Relaxed structures from a DFT study of Re on Si's site in Si (Fd-3m)

They can include metastable forms, forms that only their symmetry keeps from distorting, and reference structures, such as a clean host or a free molecule. Many lattices were held, and may come from another functional.

A supercell with the defect (1 Re and 63 Si atoms, charge -1), relaxed in r2SCAN:
64
Lattice="0 0 10.8796 0 -10.8796 0 10.8796 0 0" pbc="T T T"
Re 0.68 -10.2 0.681
Si 6.12 -10.199 0.68
Si 3.402 -7.477 0.678
Si 8.838 -7.477 0.682
Si 0.68 -4.76 0.68
Si 6.12 -4.76 0.68
Si 3.402 -2.042 0.682
Si 8.838 -2.042 0.678
Si 4.758 -8.84 2.04
Si 10.208 -8.848 2.032
Si 2.04 -6.122 2.04
Si 7.477 -6.117 2.037
Si 4.763 -3.403 2.037
Si 10.2 -3.397 2.04
Si 2.032 -0.672 2.032
Si 7.482 -0.68 2.04
Si 3.402 -10.202 3.402
Si 8.838 -10.197 3.402
Si 0.678 -7.477 3.402
Si 6.12 -7.483 3.397
Si 3.397 -4.759 3.397
Si 8.843 -4.76 3.397
Si 0.682 -2.042 3.402
Si 6.119 -2.037 3.397
Si 2.04 -8.84 4.758
Si 7.477 -8.842 4.763
Si 4.758 -6.121 4.758
Si 10.203 -6.117 4.763
Si 2.037 -3.403 4.763
Si 7.482 -3.398 4.758
Si 4.763 -0.677 4.763
Si 10.2 -0.679 4.758
Si 0.68 -10.199 6.12
Si 6.12 -10.199 6.12
Si 3.397 -7.483 6.121
Si 8.843 -7.482 6.12
Si 0.68 -4.76 6.12
Si 6.12 -4.76 6.12
Si 3.397 -2.037 6.12
Si 8.843 -2.037 6.121
Si 4.763 -8.842 7.477
Si 10.2 -8.84 7.483
Si 2.037 -6.117 7.477
Si 7.482 -6.121 7.482
Si 4.758 -3.398 7.482
Si 10.203 -3.403 7.477
Si 2.04 -0.679 7.483
Si 7.477 -0.677 7.477
Si 3.402 -10.197 8.838
Si 8.838 -10.202 8.838
Si 0.682 -7.477 8.838
Si 6.119 -7.482 8.843
Si 3.397 -4.76 8.843
Si 8.843 -4.759 8.843
Si 0.678 -2.042 8.838
Si 6.12 -2.037 8.843
Si 2.032 -8.848 10.208
Si 7.482 -8.84 10.2
Si 4.763 -6.117 10.203
Si 10.2 -6.122 10.2
Si 2.04 -3.397 10.2
Si 7.477 -3.403 10.203
Si 4.758 -0.679 10.2
Si 10.208 -0.672 10.208

A supercell with the defect (1 Re and 215 Si atoms, charge -1), relaxed in r2SCAN:
216
Lattice="0 0 16.3194 0 -16.3194 0 16.3194 0 0" pbc="T T T"
Re 0.677 -15.636 0.683
Si 6.115 -15.64 0.68
Si 11.566 -15.64 0.679
Si 3.402 -12.92 0.678
Si 8.84 -12.92 0.68
Si 14.276 -12.916 0.682
Si 0.681 -10.206 0.679
Si 6.124 -10.197 0.679
Si 11.556 -10.196 0.681
Si 3.4 -7.48 0.68
Si 8.84 -7.48 0.68
Si 14.28 -7.48 0.68
Si 0.68 -4.755 0.68
Si 6.124 -4.764 0.681
Si 11.556 -4.764 0.68
Si 3.404 -2.044 0.682
Si 8.84 -2.04 0.68
Si 14.28 -2.042 0.678
Si 4.756 -14.279 2.04
Si 10.202 -14.281 2.039
Si 15.643 -14.283 2.036
Si 2.04 -11.564 2.04
Si 7.479 -11.56 2.041
Si 12.915 -11.555 2.035
Si 4.759 -8.84 2.041
Si 10.197 -8.837 2.04
Si 15.641 -8.842 2.039
Si 2.039 -6.117 2.039
Si 7.482 -6.122 2.039
Si 12.92 -6.119 2.041
Si 4.764 -3.404 2.035
Si 10.2 -3.399 2.041
Si 15.639 -3.396 2.04
Si 2.032 -0.672 2.028
Si 7.477 -0.679 2.039
Si 12.924 -0.68 2.041
Si 3.402 -15.641 3.4
Si 8.84 -15.64 3.399
Si 14.276 -15.637 3.403
Si 0.678 -12.916 3.403
Si 6.118 -12.923 3.396
Si 11.563 -12.921 3.399
Si 3.397 -10.202 3.396
Si 8.84 -10.2 3.399
Si 14.281 -10.203 3.399
Si 0.68 -7.48 3.399
Si 6.12 -7.48 3.399
Si 11.56 -7.48 3.399
Si 3.399 -4.757 3.399
Si 8.839 -4.76 3.399
Si 14.283 -4.758 3.396
Si 0.682 -2.042 3.4
Si 6.117 -2.039 3.399
Si 11.562 -2.037 3.397
Si 2.04 -14.279 4.755
Si 7.479 -14.278 4.76
Si 12.915 -14.284 4.765
Si 4.757 -11.562 4.758
Si 10.201 -11.561 4.759
Si 15.644 -11.555 4.765
Si 2.04 -8.84 4.76
Si 7.479 -8.84 4.759
Si 12.921 -8.841 4.759
Si 4.758 -6.118 4.759
Si 10.2 -6.119 4.759
Si 15.638 -6.119 4.76
Si 2.035 -3.403 4.764
Si 7.478 -3.398 4.759
Si 12.922 -3.397 4.758
Si 4.763 -0.675 4.764
Si 10.2 -0.68 4.76
Si 15.639 -0.68 4.755
Si 0.681 -15.64 6.114
Si 6.124 -15.64 6.123
Si 11.556 -15.638 6.124
Si 3.397 -12.923 6.117
Si 8.84 -12.92 6.119
Si 14.281 -12.921 6.117
Si 0.679 -10.196 6.124
Si 6.118 -10.202 6.118
Si 11.561 -10.201 6.119
Si 3.4 -7.48 6.119
Si 8.84 -7.48 6.119
Si 14.28 -7.48 6.119
Si 0.68 -4.764 6.123
Si 6.119 -4.759 6.119
Si 11.562 -4.758 6.118
Si 3.399 -2.039 6.117
Si 8.84 -2.04 6.119
Si 14.283 -2.037 6.117
Si 4.759 -14.278 7.479
Si 10.197 -14.28 7.482
Si 15.641 -14.281 7.477
Si 2.04 -11.559 7.479
Si 7.479 -11.56 7.479
Si 12.921 -11.561 7.479
Si 4.759 -8.84 7.479
Si 10.2 -8.84 7.479
Si 15.64 -8.837 7.482
Si 2.04 -6.121 7.482
Si 7.479 -6.119 7.48
Si 12.92 -6.119 7.479
Si 4.758 -3.398 7.479
Si 10.2 -3.399 7.479
Si 15.638 -3.399 7.479
Si 2.039 -0.679 7.478
Si 7.481 -0.68 7.482
Si 12.919 -0.68 7.479
Si 3.4 -15.64 8.839
Si 8.84 -15.639 8.839
Si 14.28 -15.64 8.839
Si 0.68 -12.92 8.839
Si 6.12 -12.92 8.84
Si 11.56 -12.92 8.839
Si 3.4 -10.2 8.84
Si 8.84 -10.2 8.839
Si 14.28 -10.2 8.839
Si 0.68 -7.48 8.839
Si 6.119 -7.48 8.84
Si 11.56 -7.48 8.839
Si 3.4 -4.76 8.839
Si 8.84 -4.759 8.84
Si 14.28 -4.76 8.84
Si 0.68 -2.04 8.839
Si 6.12 -2.04 8.839
Si 11.56 -2.04 8.84
Si 2.039 -14.28 10.202
Si 7.482 -14.28 10.198
Si 12.92 -14.278 10.2
Si 4.758 -11.561 10.201
Si 10.2 -11.56 10.2
Si 15.638 -11.56 10.2
Si 2.04 -8.838 10.198
Si 7.479 -8.84 10.2
Si 12.92 -8.84 10.2
Si 4.759 -6.119 10.201
Si 10.2 -6.119 10.2
Si 15.64 -6.122 10.198
Si 2.04 -3.4 10.2
Si 7.479 -3.399 10.201
Si 12.921 -3.398 10.201
Si 4.76 -0.68 10.2
Si 10.198 -0.68 10.198
Si 15.64 -0.679 10.202
Si 0.68 -15.64 11.564
Si 6.124 -15.639 11.555
Si 11.556 -15.64 11.556
Si 3.399 -12.921 11.562
Si 8.839 -12.92 11.56
Si 14.283 -12.923 11.562
Si 0.68 -10.197 11.556
Si 6.119 -10.201 11.56
Si 11.562 -10.202 11.561
Si 3.4 -7.48 11.56
Si 8.84 -7.48 11.56
Si 14.28 -7.48 11.56
Si 0.679 -4.764 11.555
Si 6.118 -4.758 11.561
Si 11.561 -4.759 11.56
Si 3.397 -2.037 11.561
Si 8.84 -2.04 11.56
Si 14.28 -2.039 11.562
Si 4.764 -14.284 12.915
Si 10.2 -14.278 12.92
Si 15.639 -14.279 12.923
Si 2.035 -11.555 12.916
Si 7.478 -11.561 12.921
Si 12.922 -11.562 12.922
Si 4.758 -8.841 12.921
Si 10.2 -8.84 12.92
Si 15.638 -8.84 12.92
Si 2.04 -6.119 12.92
Si 7.479 -6.119 12.92
Si 12.921 -6.118 12.921
Si 4.757 -3.397 12.922
Si 10.201 -3.398 12.921
Si 15.644 -3.404 12.915
Si 2.04 -0.68 12.924
Si 7.479 -0.68 12.92
Si 12.915 -0.675 12.916
Si 3.404 -15.637 14.276
Si 8.84 -15.639 14.28
Si 14.28 -15.641 14.277
Si 0.682 -12.92 14.277
Si 6.117 -12.921 14.28
Si 11.562 -12.923 14.283
Si 3.399 -10.202 14.28
Si 8.84 -10.2 14.28
Si 14.283 -10.202 14.283
Si 0.68 -7.48 14.28
Si 6.12 -7.48 14.28
Si 11.56 -7.48 14.28
Si 3.397 -4.758 14.283
Si 8.84 -4.76 14.28
Si 14.28 -4.757 14.28
Si 0.678 -2.044 14.276
Si 6.118 -2.037 14.283
Si 11.562 -2.039 14.28
Si 2.032 -14.292 15.647
Si 7.477 -14.28 15.641
Si 12.924 -14.279 15.64
Si 4.763 -11.555 15.645
Si 10.2 -11.559 15.64
Si 15.639 -11.564 15.64
Si 2.039 -8.842 15.641
Si 7.481 -8.838 15.64
Si 12.919 -8.84 15.64
Si 4.76 -6.119 15.639
Si 10.198 -6.121 15.64
Si 15.64 -6.117 15.641
Si 2.04 -3.395 15.64
Si 7.479 -3.4 15.639
Si 12.915 -3.403 15.644
Si 4.755 -0.68 15.64
Si 10.202 -0.679 15.641
Si 15.652 -0.672 15.647

A supercell with the defect (1 Re and 63 Si atoms, charge -1), relaxed in HSE06 with r2SCAN's correction to the forces for the k-mesh:
64
Lattice="0 0 10.8634 0 -10.8634 0 10.8634 0 0" pbc="T T T"
Re 0.682 -10.187 0.676
Si 6.111 -10.185 0.678
Si 3.397 -7.467 0.676
Si 8.826 -7.468 0.682
Si 0.68 -4.754 0.678
Si 6.112 -4.754 0.678
Si 3.398 -2.04 0.681
Si 8.825 -2.039 0.676
Si 4.749 -8.826 2.038
Si 10.195 -8.837 2.026
Si 2.035 -6.112 2.038
Si 7.465 -6.107 2.035
Si 4.755 -3.397 2.034
Si 10.183 -3.391 2.038
Si 2.027 -0.669 2.029
Si 7.47 -0.677 2.038
Si 3.397 -10.188 3.396
Si 8.826 -10.182 3.395
Si 0.676 -7.468 3.395
Si 6.112 -7.472 3.391
Si 3.393 -4.753 3.391
Si 8.83 -4.754 3.391
Si 0.682 -2.039 3.396
Si 6.111 -2.035 3.391
Si 2.035 -8.825 4.751
Si 7.465 -8.829 4.757
Si 4.75 -6.111 4.752
Si 10.187 -6.107 4.757
Si 2.033 -3.397 4.756
Si 7.469 -3.392 4.752
Si 4.755 -0.675 4.756
Si 10.183 -0.677 4.751
Si 0.68 -10.185 6.11
Si 6.112 -10.185 6.11
Si 3.393 -7.473 6.11
Si 8.83 -7.472 6.109
Si 0.68 -4.754 6.11
Si 6.112 -4.754 6.11
Si 3.393 -2.035 6.109
Si 8.831 -2.035 6.11
Si 4.755 -8.829 7.466
Si 10.183 -8.826 7.473
Si 2.033 -6.107 7.467
Si 7.469 -6.111 7.471
Si 4.75 -3.392 7.472
Si 10.187 -3.397 7.466
Si 2.035 -0.678 7.472
Si 7.465 -0.676 7.467
Si 3.398 -10.183 8.823
Si 8.825 -10.188 8.824
Si 0.682 -7.467 8.824
Si 6.111 -7.473 8.828
Si 3.393 -4.754 8.829
Si 8.831 -4.753 8.828
Si 0.677 -2.04 8.823
Si 6.112 -2.035 8.829
Si 2.027 -8.835 10.195
Si 7.47 -8.825 10.186
Si 4.755 -6.107 10.188
Si 10.183 -6.112 10.186
Si 2.035 -3.391 10.186
Si 7.465 -3.397 10.188
Si 4.749 -0.677 10.186
Si 10.193 -0.669 10.195

A supercell with the defect (1 Re and 63 Si atoms, charge -1), relaxed in PBEsol with r2SCAN's correction to the forces for the k-mesh:
64
Lattice="0 0 10.8716 0 -10.8716 0 10.8716 0 0" pbc="T T T"
Re 0.676 -10.189 0.683
Si 6.117 -10.193 0.678
Si 3.399 -7.476 0.677
Si 8.833 -7.474 0.678
Si 0.681 -4.757 0.678
Si 6.116 -4.757 0.68
Si 3.4 -2.041 0.68
Si 8.835 -2.04 0.677
Si 4.753 -8.833 2.038
Si 10.2 -8.841 2.03
Si 2.037 -6.117 2.038
Si 7.471 -6.112 2.037
Si 4.758 -3.399 2.038
Si 10.192 -3.394 2.038
Si 2.025 -0.666 2.026
Si 7.476 -0.678 2.038
Si 3.399 -10.194 3.396
Si 8.833 -10.194 3.398
Si 0.681 -7.474 3.398
Si 6.116 -7.479 3.393
Si 3.395 -4.757 3.393
Si 8.838 -4.758 3.393
Si 0.682 -2.04 3.396
Si 6.116 -2.036 3.394
Si 2.037 -8.834 4.755
Si 7.471 -8.835 4.759
Si 4.754 -6.116 4.755
Si 10.194 -6.112 4.76
Si 2.035 -3.399 4.76
Si 7.475 -3.395 4.755
Si 4.758 -0.676 4.761
Si 10.193 -0.678 4.755
Si 0.681 -10.193 6.114
Si 6.116 -10.192 6.115
Si 3.395 -7.478 6.115
Si 8.838 -7.479 6.114
Si 0.679 -4.757 6.115
Si 6.116 -4.757 6.114
Si 3.395 -2.036 6.114
Si 8.837 -2.036 6.115
Si 4.758 -8.833 7.473
Si 10.192 -8.833 7.477
Si 2.035 -6.111 7.472
Si 7.475 -6.116 7.477
Si 4.754 -3.395 7.476
Si 10.192 -3.399 7.473
Si 2.037 -0.678 7.478
Si 7.47 -0.676 7.472
Si 3.4 -10.191 8.831
Si 8.835 -10.194 8.831
Si 0.682 -7.476 8.831
Si 6.116 -7.478 8.836
Si 3.395 -4.757 8.835
Si 8.837 -4.757 8.836
Si 0.679 -2.041 8.831
Si 6.116 -2.036 8.835
Si 2.025 -8.846 10.206
Si 7.476 -8.834 10.193
Si 4.758 -6.111 10.196
Si 10.193 -6.117 10.193
Si 2.037 -3.394 10.194
Si 7.47 -3.399 10.196
Si 4.753 -0.678 10.194
Si 10.205 -0.666 10.206
